Magnetic moments of Lu12MnFe2Pb2 (I4/mmm)

The starting structure is that of Lu12Fe3In2 (I4/mmm), with the Fe on one of its sites replaced by Mn, and In replaced by Pb.

VASP relaxed the atoms and the lattice in PBE, with PBE PAW potentials (Mn_pv, Fe_pv, Lu_3, Pb_d), a 520 eV cutoff, Gaussian smearing of 0.1 eV and 4×4×4 k-points along the computed cell's own vectors. The spins are collinear and spin–orbit coupling is left out, so no moment has an orbital part. An atom's moment is the part within a sphere round it, so the atoms' moments needn't add up to the cell's. In a test, a search of spin orders like the one below ended with antiparallel spins for three in four known antiferromagnets, and with parallel ones for seven in eight ferromagnets.

Computing times, on virtual CPUs of a shared Intel Xeon server
Method | k-points | Work | Runs | Total CPU time
PBE (VASP) | 4×4×4 | 1 cell of 17 atoms, relaxed | 6 | 8 h
A total includes any relaxation, mostly from another method's geometry, and further runs for band edges, spin states, other properties or references, whose cells and meshes can differ.

The PBE formation energy is against the pure elements, each relaxed by the same method, and has no fitted corrections. In a test on known compounds, such values lay typically 0.05 eV per atom from measured enthalpies, and over 0.18 in one case of ten. It doesn't show whether the crystal is stable against other compounds.

Net spin moment of the 17-atom cell: PBE gives 0.01 μB
Formation energy: PBE gives −0.206 eV/atom
Volume: PBE gives 25.11 Å³ per atom

In PBE the state given has no atom with a moment of 0.1 μB or more, and no gap or one of under 0.1 eV. Its spins started with sizes of 4 μB on Mn and 3 μB on Fe. The crystal was first relaxed from a start with parallel spins, and two other patterns of signs were then tried at that geometry. The first state is the one given. The nearest other had antiparallel spins that cancel, and lay within 1 meV per atom of Fe or Mn of it, above or below. So small a difference leaves the true order open. The relaxation kept the symmetry of the atoms and their starting spins. Any distortions of under 0.02 Å were then averaged out.

The crystal is tetragonal (I4/mmm). Its 17-atom cell in extended XYZ format, in Å:
17
Lattice="-4.7975 4.7975 4.6371 4.7975 -4.7975 4.6371 4.7975 4.7975 -4.6371" pbc="T T T"
Mn 0 0 0
Fe 0 0 3.566
Fe 0 0 5.708
Lu 2.958 2.958 0
Lu 1.84 1.84 4.637
Lu -1.84 1.84 4.637
Lu 1.84 -1.84 4.637
Lu 2.239 0 1.783
Lu 2.559 4.798 2.854
Lu 7.356 0 1.783
Lu 0 7.356 1.783
Lu -2.559 4.798 2.854
Lu 4.798 -2.559 2.854
Lu 0 2.239 1.783
Lu 4.798 2.559 2.854
Pb 4.798 0 0
Pb 0 4.798 0

Spin moments in μB, in the same order of atoms:
PBE: −0.03 0.04 0.04 0.00 0.00 0.00 0.00 0.00 0.00 0.00 0.00 0.00 0.00 0.00 0.00 0.00 0.00